Monoclinic Ag2ZnSiSTe3 from first principles

Ag2ZnSiSTe3 was built from Ag2HgGeSTe3 (Cm) by replacing Ge by Si, then replacing Hg by Zn.

VASP relaxed the cell in r2SCAN, with PBE PAW potentials (Si, S, Zn, Ag, Te), a 500 eV cutoff, Gaussian smearing of 0.1 eV. That geometry also served for the hybrid HSE06 (VASP). A copy was also relaxed with PBEsol (VASP).

Computing times, on virtual CPUs of a shared Intel Xeon server
Method | k-points | One run
r2SCAN (VASP) | 7×7×6 | 4.6 min on 12 CPUs
PBEsol (VASP) | 7×7×6 | 3.5 min on 2 CPUs
HSE06 (VASP) | 6×6×6 | 21 min on 16 CPUs
revPBE0 (VASP) | 3×3×2 | 2.4 min on 8 CPUs
One run is the wall time to compute the 8-atom cell from scratch, at fixed geometry with those k-points, plus any analysis of its bands, orbitals and charges, which differs between methods. HSE06 (VASP) takes its exact exchange from every second k-point along each axis. Semilocal runs correct the energies, forces and stresses of revPBE0 (VASP) for a coarse k-mesh, and a single run's time leaves them out.

Spin-orbit coupling is left out of the properties listed below, though the crystal holds Te. The formation energy's elemental references include the S8 molecule.

Band gap (eV): r2SCAN gives 0.49, HSE06 gives 0.98, PBEsol gives 0.15
Formation energy (eV/atom): r2SCAN gives −0.273, PBEsol gives −0.176
Volume per atom (Å³): r2SCAN gives 27.34, PBEsol gives 26.57
Harmonic-mean electron mass (m_e): r2SCAN gives 0.127
Harmonic-mean hole mass (m_e): r2SCAN gives 0.52

In r2SCAN the gap is indirect; the valence edge is mainly Te p and Ag d. revPBE0 typically makes a semiconductor's gap 0.6 eV too wide. The hybrid revPBE0 in the program VASP disagrees on the band gap, giving 1.63 eV.

At 0 K, the machine-learned potential PET-MAD-S 1.6 finds no imaginary vibration in a supercell of 64 atoms.

Monoclinic, Cm (No. 8), with a = 8.206 Å, b = 8.416 Å, c = 7.505 Å, β = 122.4°
S 2a (0.154, 0, 0.274)
Si 2a (0.033, 0, 0.469)
Ag 4b (0.024, 0.219, 0.001)
Te 2a (0.663, 0, 0.230), 4b (0.132, 0.240, 0.708)
Zn 2a (0.506, 0, 0.470)

Zn has 1 S at 2.44 and 3 Te at 2.66 to 2.72 Å; Si has 1 S at 2.16 and 3 Te at 2.53 to 2.56 Å; Ag has 1 S at 2.53 and 3 Te at 2.78 Å.